Cubic Ho3Ni6Ga2 from first principles

The starting structure is Materials Project mp-1191722.

VASP relaxed the atoms and the lattice in PBE, with PBE PAW potentials (Ni_pv, Ga_d, Ho_3), a 520 eV cutoff, Gaussian smearing of 0.1 eV and 4×4×4 k-points along the computed cell's own vectors. The spins are collinear and spin–orbit coupling is left out, so no moment has an orbital part. An atom's moment is the part within a sphere round it, so the atoms' moments needn't add up to the cell's.

Computing times, on virtual CPUs of a shared Intel Xeon server
Method | k-points | Work | Runs | Total CPU time
PBE (VASP) | 4×4×4 | 1 cell of 22 atoms, relaxed | 4 | 5.1 h
A total includes any relaxation, mostly from another method's geometry, and further runs for band edges, spin states, other properties or references, whose cells and meshes can differ.

The 4f electrons of Ho are frozen in the core, as in Ho³⁺, so no computed moment includes theirs. By Hund's rules the free ion has 10 μB, from spin and orbit together, and a crystal's field can lower that. The PBE formation energy is against the pure elements, each relaxed by the same method, and has no fitted corrections. In a test on known compounds, such values lay typically 0.05 eV per atom from measured enthalpies, and over 0.18 in one case of ten. It doesn't show whether the crystal is stable against other compounds.

The crystal is cubic, Im-3m (No. 229), with a = 8.856 Å. These and the sites are of the conventional cell, and the computed one has 22 atoms.

Element | Site | Position | Spin moment in PBE, without the 4f electrons of Ho (μB)
Ni | 24h | 0, 0.3370, 0.3370 | 0.00
Ga | 8c | 1/4, 1/4, 1/4 | 0.00
Ho | 12e | 0, 0, 0.2910 | 0.00

Property | Method and value
Net spin moment of the 22-atom cell, without the 4f electrons of Ho | PBE gives 0.00 μB
Formation energy | PBE gives −0.564 eV/atom
Volume | PBE gives 15.78 Å³ per atom

In PBE the state given has no atom with a moment of 0.1 μB or more, and no gap or one of under 0.1 eV. Its spins started with sizes of 1.5 μB on Ni. The crystal was first relaxed from a start with parallel spins, and two other patterns of signs were then tried at that geometry. Both ended with much the same moments as the first. An order that wasn't tried may lie lower. The relaxation kept the symmetry of the atoms and their starting spins. Any distortions of under 0.02 Å were then averaged out.